Relaxed structures: Ba2MgSeO6

In Ba2MgSeO6, every Mg atom was replaced by Ni, Cu or Zn. Each began in the structure of Ba2MgSeO6, and the atoms and the lattice relaxed within its symmetry.

Ba2MgSeO6 (Fm-3m), relaxed in PBEsol (our DFT code):
{"group": "Fm-3m", "cell": {"a": 7.93}, "sites": [["Ba", "8c", 0.25, 0.25, 0.25], ["Mg", "4a", 0, 0, 0], ["O", "24e", 0, 0, 0.2689], ["Se", "4b", 0, 0, 0.5]]}

Ba2MgSeO6 (Fm-3m), relaxed in AM05 (VASP):
{"group": "Fm-3m", "cell": {"a": 7.946}, "sites": [["Ba", "8c", 0.25, 0.25, 0.25], ["Mg", "4a", 0, 0, 0], ["O", "24e", 0, 0, 0.269], ["Se", "4b", 0, 0, 0.5]]}

Ba2MgSeO6 (Fm-3m), relaxed in GAM (VASP):
{"group": "Fm-3m", "cell": {"a": 8.094}, "sites": [["Ba", "8c", 0.25, 0.25, 0.25], ["Mg", "4a", 0, 0, 0], ["O", "24e", 0, 0, 0.2704], ["Se", "4b", 0, 0, 0.5]]}

Ba2MgSeO6 (Fm-3m), relaxed in MN15 (VASP):
{"group": "Fm-3m", "cell": {"a": 7.914}, "sites": [["Ba", "8c", 0.25, 0.25, 0.25], ["Mg", "4a", 0, 0, 0], ["O", "24e", 0, 0, 0.2721], ["Se", "4b", 0, 0, 0.5]]}

Ba2NiSeO6 (Fm-3m), spin-polarized, not the ground state, relaxed in GAM (VASP):
{"group": "Fm-3m", "cell": {"a": 8.124}, "sites": [["Ba", "8c", 0.25, 0.25, 0.25], ["Ni", "4a", 0, 0, 0], ["O", "24e", 0, 0, 0.2698], ["Se", "4b", 0, 0, 0.5]]}

Ba2NiSeO6 (Fm-3m), spin-polarized, not the ground state, relaxed in r2SCAN (VASP):
{"group": "Fm-3m", "cell": {"a": 7.946}, "sites": [["Ba", "8c", 0.25, 0.25, 0.25], ["Ni", "4a", 0, 0, 0], ["O", "24e", 0, 0, 0.2687], ["Se", "4b", 0, 0, 0.5]]}

Ba2NiSeO6 (Fm-3m), spin-polarized, not the ground state, relaxed in HSE06 (our DFT code):
{"group": "Fm-3m", "cell": {"a": 7.927}, "sites": [["Ba", "8c", 0.25, 0.25, 0.25], ["Ni", "4a", 0, 0, 0], ["O", "24e", 0, 0, 0.271], ["Se", "4b", 0, 0, 0.5]]}

Ba2CuSeO6 (Fm-3m), spin-polarized, unstable to distortion according to a learned potential, relaxed in GAM (VASP):
{"group": "Fm-3m", "cell": {"a": 8.194}, "sites": [["Ba", "8c", 0.25, 0.25, 0.25], ["Cu", "4a", 0, 0, 0], ["O", "24e", 0, 0, 0.2734], ["Se", "4b", 0, 0, 0.5]]}

Ba2CuSeO6 (Fm-3m), spin-polarized, unstable to distortion according to a learned potential, relaxed in r2SCAN (VASP):
{"group": "Fm-3m", "cell": {"a": 7.965}, "sites": [["Ba", "8c", 0.25, 0.25, 0.25], ["Cu", "4a", 0, 0, 0], ["O", "24e", 0, 0, 0.2675], ["Se", "4b", 0, 0, 0.5]]}

Ba2ZnSeO6 (Fm-3m), relaxed in AM05 (VASP):
{"group": "Fm-3m", "cell": {"a": 7.956}, "sites": [["Ba", "8c", 0.25, 0.25, 0.25], ["O", "24e", 0, 0, 0.2681], ["Se", "4b", 0, 0, 0.5], ["Zn", "4a", 0, 0, 0]]}

Ba2ZnSeO6 (Fm-3m), relaxed in GAM (VASP):
{"group": "Fm-3m", "cell": {"a": 8.139}, "sites": [["Ba", "8c", 0.25, 0.25, 0.25], ["O", "24e", 0, 0, 0.2712], ["Se", "4b", 0, 0, 0.5], ["Zn", "4a", 0, 0, 0]]}

Ba2ZnSeO6 (Fm-3m), relaxed in MN15 (VASP):
{"group": "Fm-3m", "cell": {"a": 7.908}, "sites": [["Ba", "8c", 0.25, 0.25, 0.25], ["O", "24e", 0, 0, 0.2722], ["Se", "4b", 0, 0, 0.5], ["Zn", "4a", 0, 0, 0]]}
